Relaxed structures: AlGaO3

In AlGaO3, a fraction x of the Ga atoms was replaced by Gd. Every composition used one cell of 10 atoms with 2 of these sites, and the atoms and the lattice relaxed.

GdAlO3 (C2/m), spin-polarized, relaxed in PBEsol (VASP):
{"group": "C2/m", "cell": {"a": 12.694, "b": 3.599, "c": 5.648, "beta": 92.58}, "sites": [["Al", "4i", 0.0674, 0, 0.8194], ["Gd", "4i", 0.1383, 0.5, 0.3798], ["O", "4i", 0.0451, 0.5, 0.7261], ["O", "4i", 0.0898, 0, 0.1343], ["O", "4i", 0.182, 0, 0.6314]]}
